Trigonal Sn2Hf2S7Se from first principles

This crystal was modelled from Sn2Pt2S7Se (P3m1; itself made from PtS2 by substitution) by replacing Pt by Hf.

Method
PBE+D3(BJ): plane-wave DFT (VASP), gave the structure
HSE06@PBE: hybrid DFT (GPAW), at the PBE+D3(BJ) geometry
PET-OMat-S+D3(BJ): machine-learned potential, relaxed for itself

Computing times, on virtual CPUs of a shared server
Method | k-points | One run
PBE+D3(BJ) (VASP) | 8×8×1 | not given
SCAN (GPAW) | 8×8×1 | 19 min on 4 CPUs
HSE06@PBE (GPAW) | 5×5×1 | 2.2 min on 4 CPUs
PET-OMat-S+D3(BJ) | n/a | under 1 s on 1 CPU
One run is the wall time to compute the 12-atom cell from scratch, at fixed geometry with those k-points, plus any analysis of its bands, orbitals and charges, which differs between methods.

The HSE06@PBE k-mesh misses a band edge, which was reached by a step of 0.15 eV along the PBE+D3(BJ) bands. The formation energy's elemental references include the S8 molecule.

Structure
The crystal is trigonal (P3m1). Its primitive cell in extended XYZ format, in Å:
12
Lattice="1.8256 3.162 0 -3.6512 0 0 0 0 23.3325" pbc="T T T"
S 0 2.108 1.352
S 0 0 10.281
S 0 2.108 7.433
S 0 0 15.994
S 0 2.108 13.141
S 0 0 21.822
S 0 2.108 18.96
Se 0 0 4.296
Sn -1.826 1.054 5.944
Sn -1.826 1.054 17.476
Hf -1.826 1.054 23.251
Hf -1.826 1.054 11.71

Stability
At 0 K, PET-OMat-S+D3(BJ) finds a vibration that is very soft or unstable.

Properties
Method | Band gap (eV) | Formation energy (eV/atom) | Volume per atom (Å³) | Harmonic-mean electron mass (m_e)
PBE+D3(BJ) | 0.48 | −1.083 | 22.45 | 0.448
HSE06@PBE | 1.29 | n/a | n/a | n/a
PET-OMat-S+D3(BJ) | n/a | −1.097 | 22.53 | n/a

In PBE+D3(BJ) the gap is indirect; the valence edge is mainly Se p.